Relaxed structures: Mn2VS4

Films of Mn2VS4 with (001) faces were cut to different thicknesses. Each has the bulk's composition, and bare surfaces. Indices refer to the conventional cell of the ordered crystal (C2/m). The in-plane lattice was held at the bulk's, and all atoms relaxed.

The (001) surface of Mn2VS4 (C2/m), 5.2 Å film, spin-polarized, relaxed in PBEsol:
7
Lattice="3.2085 0 0 -1.6043 5.9882 0 0 0 17.6482" pbc="T T F"
S 1.604 2.521 6.634
Mn 1.604 1.015 8.107
S 0 4.855 8.071
V 1.604 3.299 8.824
Mn 1.604 5.583 9.541
S 0 1.743 9.577
S 1.604 4.077 11.015

The (001) surface of Mn2VS4 (C2/m), 5.2 Å film, spin-polarized, relaxed in r2SCAN (doubtful):
7
Lattice="3.4894 0 0 -1.7447 6.2385 0 0 0 17.6482" pbc="T T F"
S 1.745 2.922 6.561
Mn 1.745 1.056 7.718
S 0 5.066 8.317
V 1.745 3.437 8.824
S 0 1.807 9.331
Mn 1.745 5.817 9.93
S 1.745 3.952 11.087

The (001) surface of Mn2VS4 (C2/m), 10.4 Å film, spin-polarized, relaxed in PBEsol:
14
Lattice="3.2085 0 0 -1.6043 5.9882 0 0 0 22.8359" pbc="T T F"
S 1.604 2.945 6.547
Mn 1.604 1.108 7.659
S 0 5.019 8.555
V 1.604 3.359 8.789
S 0 1.664 9.118
Mn 1.604 5.65 10.294
S 1.604 3.533 11.143
S 1.604 0.376 11.693
Mn 0 4.247 12.542
S 0 2.245 13.718
V 1.604 0.55 14.047
S 1.604 4.878 14.281
Mn 1.604 2.8 15.177
S 1.604 0.964 16.289

The (001) surface of Mn2VS4 (C2/m), 15.6 Å film, spin-polarized, relaxed in PBEsol:
21
Lattice="3.2085 0 0 -1.6043 5.9882 0 0 0 28.0235" pbc="T T F"
S 1.604 2.959 6.538
Mn 1.604 1.119 7.644
S 0 5.034 8.569
V 1.604 3.368 8.775
S 0 1.659 9.103
Mn 1.604 5.652 10.319
S 1.604 3.521 11.139
S 1.604 0.414 11.69
Mn 0 4.284 12.51
S 0 2.33 13.848
V 1.604 0.61 14.012
S 1.604 4.877 14.176
Mn 1.604 2.923 15.514
S 1.604 0.805 16.333
S 0 3.686 16.885
Mn 0 1.556 17.705
S 1.604 5.548 18.921
V 0 3.839 19.249
S 1.604 2.174 19.455
Mn 1.604 0.1 20.38
S 0 4.248 21.486

The (001) surface of Mn2VS4 (C2/m), 15.6 Å film, spin-polarized, relaxed in r2SCAN (doubtful):
21
Lattice="3.4894 0 0 -1.7447 6.2385 0 0 0 28.0235" pbc="T T F"
S 1.745 3.01 6.084
Mn 1.745 0.969 7.046
S 0 5.154 8.236
V 1.745 3.512 8.301
S 0 1.762 8.665
Mn 1.745 6.018 10.108
S 1.745 3.669 10.814
S 1.745 0.419 11.63
Mn 0 4.28 12.365
S 0 2.357 13.908
V 1.745 0.635 14.012
S 1.745 5.152 14.116
Mn 1.745 3.229 15.658
S 1.745 0.851 16.393
S 0 3.84 17.21
Mn 0 1.491 17.915
S 1.745 5.747 19.359
V 0 3.997 19.723
S 1.745 2.355 19.788
Mn 1.745 0.301 20.977
S 0 4.499 21.94
